Relaxed structures: Bi2S3

In Bi2S3, every Bi atom was replaced by As or Sb. Each began in the structure of Bi2S3, and the atoms and the lattice relaxed within its symmetry.

Bi2S3 (R-3c), relaxed in PBEsol (VASP):
{"group": "R-3c", "cell": {"a": 7.122, "c": 18.561}, "sites": [["Bi", "12c", 0, 0, 0.1495], ["S", "18e", 0, 0.2907, 0.25]]}

Bi2S3 (R-3c), relaxed in r2SCANh (VASP):
{"group": "R-3c", "cell": {"a": 7.184, "c": 18.589}, "sites": [["Bi", "12c", 0, 0, 0.1508], ["S", "18e", 0, 0.2893, 0.25]]}

As2S3 (R-3c), unstable to distortion according to a learned potential, relaxed in PBEsol (VASP):
{"group": "R-3c", "cell": {"a": 6.542, "c": 17.454}, "sites": [["As", "12c", 0, 0, 0.162], ["S", "18e", 0, 0.2909, 0.25]]}

As2S3 (R-3c), unstable to distortion according to a learned potential, relaxed in r2SCAN (VASP) (doubtful: it relaxed to a cell whose proportions differ from the given one's by over 8%):
{"group": "R-3c", "cell": {"a": 7.376, "c": 17.507}, "sites": [["As", "12c", 0, 0, 0.17], ["S", "18e", 0, 0.2526, 0.75]]}

Sb2S3 (R-3c), unstable to distortion according to a learned potential, relaxed in PBEsol (VASP):
{"group": "R-3c", "cell": {"a": 7.127, "c": 17.711}, "sites": [["S", "18e", 0, 0.2798, 0.25], ["Sb", "12c", 0, 0, 0.1534]]}

Sb2S3 (R-3c), unstable to distortion according to a learned potential, relaxed in r2SCANh (VASP) (doubtful: it relaxed to a cell whose proportions differ from the given one's by over 8%):
{"group": "R-3c", "cell": {"a": 7.689, "c": 16.635}, "sites": [["S", "18e", 0, 0.2533, 0.75], ["Sb", "12c", 0, 0, 0.1529]]}

Sb2S3 (R-3c), unstable to distortion according to a learned potential, relaxed in HSE06 (VASP) (doubtful: it relaxed to a cell whose proportions differ from the given one's by over 8%):
{"group": "R-3c", "cell": {"a": 7.666, "c": 17.227}, "sites": [["S", "18e", 0, 0.2542, 0.75], ["Sb", "12c", 0, 0, 0.1572]]}
